Relaxed structures: SnGeO4

A uniaxial stress strained SnGeO4 along [100]. Positive strain is tensile. Indices refer to the conventional cell of the ordered crystal (Pmn21). The atoms and the rest of the lattice relaxed, so that the only stress is the imposed one.

SnGeO4 (Pmn21), +0.5% uniaxial strain along [100], relaxed in PBE (GPAW):
{"group": "Pmn2_1", "cell": {"a": 3.098, "b": 9.314, "c": 4.623}, "sites": [["Ge", "2a", 0, 0.1148, 0.9983], ["O", "2a", 0, 0.263, 0.7118], ["O", "2a", 0, 0.4674, 0.3047], ["O", "2a", 0, 0.7936, 0.6793], ["O", "2a", 0, 0.9757, 0.3028], ["Sn", "2a", 0, 0.6359, 0.0031]]}

SnGeO4 (Pmn21), +1% uniaxial strain along [100], relaxed in PBE (GPAW):
{"group": "Pmn2_1", "cell": {"a": 3.113, "b": 9.299, "c": 4.614}, "sites": [["Ge", "2a", 0, 0.1148, 0.9981], ["O", "2a", 0, 0.2632, 0.7119], ["O", "2a", 0, 0.4674, 0.3053], ["O", "2a", 0, 0.7936, 0.6793], ["O", "2a", 0, 0.9756, 0.3021], ["Sn", "2a", 0, 0.6359, 0.0032]]}

SnGeO4 (Pmn21), +1.5% uniaxial strain along [100], relaxed in PBE (GPAW):
{"group": "Pmn2_1", "cell": {"a": 3.129, "b": 9.283, "c": 4.607}, "sites": [["Ge", "2a", 0, 0.1149, 0.998], ["O", "2a", 0, 0.2632, 0.7119], ["O", "2a", 0, 0.4675, 0.3061], ["O", "2a", 0, 0.7936, 0.6792], ["O", "2a", 0, 0.9755, 0.3014], ["Sn", "2a", 0, 0.6358, 0.0034]]}

SnGeO4 (Pmn21), +1.5% uniaxial strain along [100], other dimensions held, relaxed in PBE (GPAW):
{"group": "Pmn2_1", "cell": {"a": 3.129, "b": 9.329, "c": 4.631}, "sites": [["Ge", "2a", 0, 0.1149, 0.998], ["O", "2a", 0, 0.2632, 0.7115], ["O", "2a", 0, 0.4674, 0.3068], ["O", "2a", 0, 0.7936, 0.6787], ["O", "2a", 0, 0.9756, 0.3017], ["Sn", "2a", 0, 0.6359, 0.0034]]}
